Monoclinic In3Al3N5Sb from first principles

This crystal was derived from In3Al3As5Sb (Cm; itself made from InAs by substitution) by replacing As by N.

How was it computed?
We optimised the atoms and lattice with plane-wave r2SCAN in our DFT code, keeping the symmetry. For comparison we relaxed it with PBEsol (our DFT code) and the machine-learned potential PET-OMAD-S.

Computing times, on virtual CPUs of a shared AMD EPYC server
Method | k-points | One run
r2SCAN (our DFT code) | 8×8×8 | 2.8 min on 2 CPUs
r2SCAN (VASP) | 8×8×8 | not given
PBEsol (our DFT code) | 8×8×8 | 3.1 min on 1 CPU
r2SCAN-L (VASP) | 8×8×8 | not given
r2SCAN (our DFT code, second run) | 8×8×8 | 2.8 min on 1 CPU
HISS+SOC (our DFT code) | 4×4×4 | 5.6 min on 6 CPUs
HSE06 (our DFT code) | 8×8×8 | 1.9 min on 12 CPUs
PET-OMAD-S | n/a | under 1 s on 1 CPU
One run is the wall time to compute the 12-atom cell from scratch, at fixed geometry with those k-points, plus any analysis of its bands, orbitals and charges, which differs between methods.

The density of states is a broadened average over interpolated bands, and can be 20% or more from the value at the Fermi level itself.

What does the calculation predict?
Method | Formation energy (eV/atom) | Volume per atom (Å³) | Bulk modulus (GPa) | Density of states within 0.4 eV of E_F (states/eV per atom)
r2SCAN | −0.488 | 15.06 | n/a | 0.10
PBEsol | −0.396 | 14.94 | n/a | 0.12
PET-OMAD-S | −0.434 | 14.93 | 118 | n/a

It has no band gap in r2SCAN. It has none in HSE06 either.

What is known of its stability?
At 0 K, PET-OMAD-S finds no imaginary vibration in a supercell of 24 atoms.

Where are the atoms?
The crystal is monoclinic (Cm). Its primitive cell in POSCAR format:
In3Al3N5Sb
1.0
0 -3.4506 0
-5.6319 1.7253 0.0246
-1.4993 1.7253 -9.292
Al N In Sb
3 5 3 1
Direct
0.5063 0.1512 0.8613
0.832 0.7092 0.9548
0.1679 0.6169 0.719
0.9948 0.0413 0.9483
0.3326 0.9634 0.7018
0.0186 0.4883 0.5488
0.6734 0.9907 0.3561
0.6598 0.5074 0.8121
0.8336 0.0995 0.5678
0.5176 0.61 0.4251
0.1247 0.0419 0.2074
0.3387 0.5301 0.1474